Computed properties of HfZr3Ta4N4 (I4mm)

HfZr3Ta4N4 was built from ZrTaN (P4/nmm) by replacing 25% of the Zr by Hf in an ordered pattern.

Method
r2SCAN: meta-GGA DFT, gave the structure
PBEsol: plane-wave DFT, relaxed for itself
PET-OMat-S: machine-learned potential, relaxed for itself

Computing times, on virtual CPUs of a shared AMD EPYC server
Method | k-points | One run
r2SCAN | 7×7×7 | 1.7 min on 1 CPU
PBEsol | 7×7×7 | 59 s on 1 CPU
r2SCAN+SOC | 7×7×7 | 1.7 min on 2 CPUs
PET-OMat-S | n/a | under 1 s on 1 CPU
One run is the wall time to compute the 12-atom cell from scratch, at fixed geometry with those k-points, plus any analysis of its bands, orbitals and charges, which differs between methods.

The density of states is a broadened average over interpolated bands, and can be 20% or more from the value at the Fermi level itself.

Structure
data_HfZr3Ta4N4
_symmetry_space_group_name_H-M 'I4mm'
_symmetry_Int_Tables_number 107
_cell_length_a 4.712
_cell_length_b 4.712
_cell_length_c 15.54
_cell_angle_alpha 90
_cell_angle_beta 90
_cell_angle_gamma 90
loop_
_atom_site_label
_atom_site_fract_x
_atom_site_fract_y
_atom_site_fract_z
N1 0 0 0.1795
N2 0 0 0.6817
N3 0 0.5 0.3201
Hf1 0 0 0.822
Zr1 0 0 0.322
Zr2 0 0.5 0.1773
Ta1 0 0 0.0437
Ta2 0 0 0.5444
Ta3 0 0.5 0.456

Stability
At 0 K, r2SCAN finds no imaginary vibration at the zone centre.

Properties
Formation energy (eV/atom): r2SCAN gives −1.261, PBEsol gives −1.244, PET-OMat-S gives −1.180
Volume per atom (Å³): r2SCAN gives 14.37, PBEsol gives 14.08, PET-OMat-S gives 14.48
Bulk modulus (GPa): PBEsol gives 233, PET-OMat-S gives 203
Density of states within 0.4 eV of E_F (states/eV per atom): r2SCAN gives 0.42, PBEsol gives 0.44
Shear modulus (GPa): PBEsol gives 105, PET-OMat-S gives 101
Debye temperature from elasticity (K): PBEsol gives 406, PET-OMat-S gives 398

It has no band gap in r2SCAN, and the states at the Fermi level are mainly Ta d and Zr d.